Relaxed structures: W3S4Se2

Biaxial strain was applied to a sheet of W3S4Se2 in its plane. Positive strain is tensile. Only the atoms relaxed in the strained cells.

A sheet of W3S4Se2, relaxed in r2SCAN (VASP):
9
Lattice="8.529 0.0002 0 -0.6103 3.1681 0 0 0 16.3225" pbc="T T F"
S 0.626 1.763 6.516
S 3.676 0.708 6.57
S 6.102 2.818 6.562
W 1.825 0.351 8.074
W 7.346 1.415 8.08
W 4.28 2.467 8.107
S 0.626 1.763 9.615
Se 3.641 0.701 9.803
Se 6.135 2.825 9.797

A sheet of W3S4Se2, -1.2% biaxial strain in its plane, relaxed in r2SCAN (VASP):
9
Lattice="8.4268 0.0001 0 -0.603 3.1302 0 0 0 16.3225" pbc="T T F"
S 0.618 1.742 6.504
S 6.028 2.784 6.548
S 3.634 0.7 6.556
W 1.805 0.348 8.074
W 7.255 1.398 8.08
W 4.229 2.438 8.108
S 0.619 1.742 9.627
Se 3.597 0.693 9.818
Se 6.062 2.791 9.812

A sheet of W3S4Se2, -1.2% biaxial strain in its plane, relaxed in PBEsol (VASP):
9
Lattice="8.325 0.0001 0 -0.5957 3.0925 0 0 0 16.3225" pbc="T T F"
S 3.59 0.692 6.545
S 0.61 1.721 6.497
S 5.954 2.751 6.536
W 1.784 0.344 8.074
W 7.166 1.38 8.079
W 4.178 2.408 8.106
S 0.611 1.721 9.637
Se 3.555 0.685 9.829
Se 5.988 2.757 9.823

A sheet of W3S4Se2, +1.2% biaxial strain in its plane, relaxed in r2SCAN (VASP):
9
Lattice="8.6315 0.0001 0 -0.6176 3.2063 0 0 0 16.3225" pbc="T T F"
S 0.634 1.785 6.528
S 3.719 0.716 6.583
S 6.177 2.853 6.576
W 1.844 0.355 8.075
W 7.437 1.433 8.081
W 4.331 2.497 8.107
S 0.634 1.785 9.604
Se 3.685 0.71 9.789
Se 6.209 2.859 9.783

A sheet of W3S4Se2, +1.2% biaxial strain in its plane, relaxed in PBEsol (VASP):
9
Lattice="8.5272 0.0001 0 -0.6102 3.1676 0 0 0 16.3225" pbc="T T F"
S 0.626 1.763 6.523
S 3.674 0.708 6.574
S 6.102 2.818 6.566
W 1.823 0.351 8.075
W 7.345 1.415 8.08
W 4.279 2.467 8.105
S 0.626 1.763 9.613
Se 3.642 0.701 9.798
Se 6.133 2.824 9.792

A sheet of W3S4Se2, +2.4% biaxial strain in its plane, relaxed in r2SCAN (VASP):
9
Lattice="8.7339 0.0001 0 -0.625 3.2443 0 0 0 16.3225" pbc="T T F"
S 0.641 1.806 6.54
S 3.761 0.725 6.596
S 6.251 2.887 6.589
W 1.864 0.359 8.075
W 7.527 1.45 8.081
W 4.382 2.526 8.106
S 0.641 1.806 9.593
Se 3.729 0.718 9.775
Se 6.282 2.893 9.769

A sheet of W3S4Se2, +2.4% biaxial strain in its plane, relaxed in PBEsol (VASP):
9
Lattice="8.6283 0.0001 0 -0.6174 3.2052 0 0 0 16.3225" pbc="T T F"
S 0.633 1.784 6.535
S 3.716 0.716 6.588
S 6.175 2.852 6.581
W 1.843 0.355 8.076
W 7.434 1.432 8.08
W 4.329 2.496 8.104
S 0.634 1.784 9.601
Se 3.685 0.71 9.783
Se 6.205 2.857 9.778
